Relaxed structures: Mn2GaAlSn2

In Mn2GaAlSn2, the spins of the Mn atoms were started parallel, alternating in sign from one plane of Mn to the next, or absent. The atoms, the lattice and the sizes of the moments relaxed in each state.

Mn2GaAlSn2 (P4mm), spins alternating (001) planes, relaxed in PBE (VASP):
{"group": "P4mm", "cell": {"a": 4.153, "c": 6.241}, "sites": [["Al", "1a", 0, 0, 0.745], ["Ga", "1b", 0.5, 0.5, 0.2565], ["Mn", "2c", 0, 0.5, 0.9989], ["Sn", "1a", 0, 0, 0.3024], ["Sn", "1b", 0.5, 0.5, 0.6984]]}

Mn2GaAlSn2 (P4mm), spins alternating (100) planes, relaxed in PBE (VASP):
{"group": "P4mm", "cell": {"a": 4.206, "c": 6.231}, "sites": [["Al", "1a", 0, 0, 0.7434], ["Ga", "1b", 0.5, 0.5, 0.2574], ["Mn", "2c", 0, 0.5, 0.9995], ["Sn", "1a", 0, 0, 0.2973], ["Sn", "1b", 0.5, 0.5, 0.7029]]}

Mn2GaAlSn2 (started in P4mm), spins alternating (110) planes, relaxed in PBE (VASP):
{"group": "Cmm2", "cell": {"a": 5.769, "b": 6.111, "c": 6.118}, "sites": [["Al", "2a", 0, 0, 0.2503], ["Ga", "2b", 0, 0.5, 0.7478], ["Mn", "4c", 0.25, 0.25, 0.0008], ["Sn", "2a", 0, 0, 0.7026], ["Sn", "2b", 0, 0.5, 0.2978]]}

Mn2GaAlSn2 (P4mm), no spin, relaxed in PBE (VASP):
{"group": "P4mm", "cell": {"a": 4.19, "c": 5.916}, "sites": [["Al", "1a", 0, 0, 0.7621], ["Ga", "1b", 0.5, 0.5, 0.2407], ["Mn", "2c", 0, 0.5, 0.9992], ["Sn", "1a", 0, 0, 0.2893], ["Sn", "1b", 0.5, 0.5, 0.7094]]}
